Trigonal In2Al4N5P from first principles

The starting structure is that of AlN (P6_3mc), with 1/6 of the N replaced by P and 1/3 of the Al replaced by In in one ordered arrangement.

Method
Structure relaxed by PBEsol in the program VASP. Relaxed separately: the machine-learned potential PET-MAD-S 1.6.

Computing times, on virtual CPUs of a shared server
Method | k-points | One run
PBEsol (VASP) | 10×10×2 | 3.3 min on 1 CPU
r2SCAN (VASP) | 10×10×2 | 5.4 min on 2 CPUs
PET-MAD-S 1.6 | n/a | under 1 s on 1 CPU
One run is the wall time to compute the 12-atom cell from scratch, at fixed geometry with those k-points, plus any analysis of its bands, orbitals and charges, which differs between methods.

The density of states is a broadened average over interpolated bands, and can be 20% or more from the value at the Fermi level itself. The formation energy's elemental references include orthorhombic P.

Structure
The crystal is trigonal (P3m1). Its primitive cell in extended XYZ format, in Å:
12
Lattice="-1.6761 -2.903 0 3.3521 0 0 0 0 16.5891" pbc="T T T"
N 0 0 4.809
N 0 -1.935 2.401
N 0 0 10.235
N 0 -1.935 7.831
N 0 -1.935 12.633
Al 0 0 2.944
Al 0 0 8.352
Al 0 -1.935 10.756
Al 0 -1.935 0.515
P 0 0 15.976
In 0 -1.935 5.643
In 0 0 13.457

Properties
Method | Formation energy (eV/atom) | Volume per atom (Å³) | Bulk modulus (GPa) | Density of states within 0.4 eV of E_F (states/eV per atom)
PBEsol | −0.723 | 13.45 | n/a | 0.04
PET-MAD-S 1.6 | −0.841 | 13.42 | 153 | n/a

It has no band gap in PBEsol.

Stability
At 0 K, PET-MAD-S 1.6 finds no imaginary vibration in a supercell of 48 atoms.